Relaxed structures: MgCd2Zn2O5

The Mg and Cd atoms of MgCd2Zn2O5 were arranged in different patterns on the sites that they share. All patterns used one cell of 20 atoms with 6 of these sites, and the atoms and the lattice relaxed.

MgCd2Zn2O5 (F222), relaxed in r2SCAN (VASP):
{"group": "F222", "cell": {"a": 4.726, "b": 4.732, "c": 24.201}, "sites": [["Cd", "8g", 0, 0, 0.3973], ["Mg", "4a", 0, 0, 0], ["O", "4d", 0.25, 0.25, 0.75], ["O", "8h", 0.25, 0.25, 0.1615], ["O", "8h", 0.25, 0.25, 0.5438], ["Zn", "8g", 0, 0, 0.2058]]}

MgCd2Zn2O5 (F222), relaxed in PBEsol (VASP):
{"group": "F222", "cell": {"a": 4.728, "b": 4.73, "c": 24.09}, "sites": [["Cd", "8g", 0, 0, 0.3972], ["Mg", "4a", 0, 0, 0], ["O", "4d", 0.25, 0.25, 0.75], ["O", "8h", 0.25, 0.25, 0.1614], ["O", "8h", 0.25, 0.25, 0.5441], ["Zn", "8g", 0, 0, 0.2057]]}

MgCd2Zn2O5 (F222), relaxed in SG4 (VASP):
{"group": "F222", "cell": {"a": 4.732, "b": 4.734, "c": 24.109}, "sites": [["Cd", "8g", 0, 0, 0.3973], ["Mg", "4a", 0, 0, 0], ["O", "4d", 0.25, 0.25, 0.75], ["O", "8h", 0.25, 0.25, 0.1614], ["O", "8h", 0.25, 0.25, 0.5439], ["Zn", "8g", 0, 0, 0.2057]]}

MgCd2Zn2O5 (C222), relaxed in PBEsol (VASP):
{"group": "C222", "cell": {"a": 4.765, "b": 23.709, "c": 4.768}, "sites": [["Cd", "2a", 0, 0, 0], ["Cd", "2c", 0, 0.5, 0.5], ["Cd", "4g", 0, 0.39, 0], ["Mg", "4h", 0, 0.1097, 0.5], ["O", "4k", 0.25, 0.25, 0.2452], ["O", "8l", 0.2308, 0.0588, 0.269], ["O", "8l", 0.232, 0.1612, 0.7296], ["Zn", "4g", 0, 0.2049, 0], ["Zn", "4h", 0, 0.2937, 0.5]]}

MgCd2Zn2O5 (C2221), relaxed in PBEsol (VASP):
{"group": "C222_1", "cell": {"a": 4.771, "b": 23.66, "c": 4.77}, "sites": [["Cd", "4b", 0, 0.1408, 0.25], ["Cd", "4b", 0, 0.2501, 0.75], ["Mg", "4b", 0, 0.3602, 0.25], ["O", "4a", 0.2456, 0, 0.5], ["O", "8c", 0.2288, 0.3087, 0.0219], ["O", "8c", 0.231, 0.4111, 0.4832], ["Zn", "4b", 0, 0.0451, 0.75], ["Zn", "4b", 0, 0.4562, 0.75]]}

MgCd2Zn2O5 (C2221), relaxed in SG4 (VASP):
{"group": "C222_1", "cell": {"a": 4.78, "b": 23.614, "c": 4.779}, "sites": [["Cd", "4b", 0, 0.1408, 0.25], ["Cd", "4b", 0, 0.2501, 0.75], ["Mg", "4b", 0, 0.3603, 0.25], ["O", "4a", 0.2452, 0, 0.5], ["O", "8c", 0.2285, 0.3088, 0.0224], ["O", "8c", 0.2304, 0.4111, 0.4828], ["Zn", "4b", 0, 0.0452, 0.75], ["Zn", "4b", 0, 0.4563, 0.75]]}

MgCd2Zn2O5 (C2), relaxed in r2SCAN (VASP):
{"group": "C2", "cell": {"a": 4.748, "b": 23.999, "c": 3.356, "beta": 134.95}, "sites": [["Cd", "2a", 0, 0.6085, 0], ["Cd", "2a", 0, 0.991, 0], ["Mg", "2a", 0, 0.3883, 0], ["O", "2b", 0, 0.0497, 0.5], ["O", "2b", 0, 0.2561, 0.5], ["O", "2b", 0, 0.4318, 0.5], ["O", "2b", 0, 0.6675, 0.5], ["O", "2b", 0, 0.8449, 0.5], ["Zn", "2a", 0, 0.2118, 0], ["Zn", "2a", 0, 0.8004, 0]]}

MgCd2Zn2O5 (started in C2), relaxed in PBEsol (VASP):
{"group": "Imm2", "cell": {"a": 3.351, "b": 3.358, "c": 23.944}, "sites": [["Cd", "2a", 0, 0, 0.6083], ["Cd", "2a", 0, 0, 0.9915], ["Mg", "2a", 0, 0, 0.3887], ["O", "2b", 0, 0.5, 0.1671], ["O", "2b", 0, 0.5, 0.3447], ["O", "2b", 0, 0.5, 0.55], ["O", "2b", 0, 0.5, 0.7557], ["O", "2b", 0, 0.5, 0.9327], ["Zn", "2a", 0, 0, 0.2113], ["Zn", "2a", 0, 0, 0.8001]]}
